Relaxed structures: Y2ScGaN4

The amount of Ca in Y2ScGaN4 was varied, by putting it in place of one Y atom in cells of 32 and 16 atoms. In each cell the atoms and the lattice relaxed.

Ca substituting for Y in Y2ScGaN4 (R-3m), 12.5% Ca, relaxed in r2SCAN (VASP):
{"group": "R3m", "cell": {"a": 6.613, "c": 31.701}, "sites": [["Ca", "3a", 0, 0, 0.753], ["Ga", "3a", 0, 0, 0.4993], ["Ga", "9b", 0.0045, 0.5023, 0.4994], ["N", "3a", 0, 0, 0.1299], ["N", "3a", 0, 0, 0.3742], ["N", "3a", 0, 0, 0.6264], ["N", "3a", 0, 0, 0.8701], ["N", "9b", 0.0007, 0.5003, 0.8705], ["N", "9b", 0.0045, 0.5023, 0.1314], ["N", "9b", 0.1672, 0.3345, 0.9591], ["N", "9b", 0.17, 0.3399, 0.706], ["Sc", "3a", 0, 0, 0.0002], ["Sc", "9b", 0.1677, 0.3353, 0.3337], ["Y", "3a", 0, 0, 0.2469], ["Y", "9b", 0.0003, 0.5001, 0.2469], ["Y", "9b", 0.0006, 0.5003, 0.7529]]}

Ca substituting for Y in Y2ScGaN4 (R-3m), 12.5% Ca, relaxed in PBEsol (VASP):
{"group": "R3m", "cell": {"a": 6.575, "c": 31.425}, "sites": [["Ca", "3a", 0, 0, 0.247], ["Ga", "3a", 0, 0, 0.5006], ["Ga", "9b", 0.1687, 0.3373, 0.8339], ["N", "3a", 0, 0, 0.1296], ["N", "3a", 0, 0, 0.3735], ["N", "3a", 0, 0, 0.626], ["N", "3a", 0, 0, 0.8702], ["N", "9b", 0.0012, 0.5006, 0.3741], ["N", "9b", 0.0066, 0.5033, 0.6274], ["N", "9b", 0.1671, 0.3341, 0.4627], ["N", "9b", 0.1688, 0.3376, 0.2021], ["Sc", "3a", 0, 0, 0.9998], ["Sc", "9b", 0.0019, 0.501, 0.9996], ["Y", "3a", 0, 0, 0.753], ["Y", "9b", 0.1668, 0.3336, 0.0863], ["Y", "9b", 0.1669, 0.3339, 0.5805]]}

Ca substituting for Y in Y2ScGaN4 (R-3m), 25% Ca, spin-polarized, relaxed in r2SCAN (VASP):
16
Lattice="-3.3073 0 0 -1.6537 -2.8642 0 1.6537 -0.9547 21.1863" pbc="T T T"
N -1.654 -0.955 1.127
Y -3.307 -1.909 2.562
N -1.654 -2.864 3.938
Sc -1.654 -0.955 5.324
N -3.307 -1.909 6.458
Ca -1.654 -2.864 8.033
N -1.654 -0.955 9.6
Ga -3.307 -1.909 10.541
N -1.654 -2.864 11.84
Y -1.654 -0.955 13.138
N 0 -1.909 14.636
Sc -1.654 -2.864 15.884
N -1.654 -0.955 17.189
Y 0 -1.909 18.623
N -1.654 -2.864 20.012
Ga -1.654 -0.955 21.179

Ca substituting for Y in Y2ScGaN4 (R-3m), 25% Ca, spin-polarized, relaxed in PBEsol (VASP):
16
Lattice="-3.2871 0 0 -1.6435 -2.8467 0 1.6435 -0.9489 21.0201" pbc="T T T"
N -1.644 -0.949 1.122
Y -3.287 -1.898 2.546
N -1.644 -2.847 3.909
Sc -1.644 -0.949 5.28
N -3.287 -1.898 6.398
Ca -1.644 -2.847 7.97
N -1.644 -0.949 9.511
Ga -3.287 -1.898 10.454
N -1.644 -2.847 11.761
Y -1.644 -0.949 13.033
N 0 -1.898 14.532
Sc -1.644 -2.847 15.759
N -1.644 -0.949 17.052
Y 0 -1.898 18.478
N -1.644 -2.847 19.848
Ga 1.644 -0.949 21.017
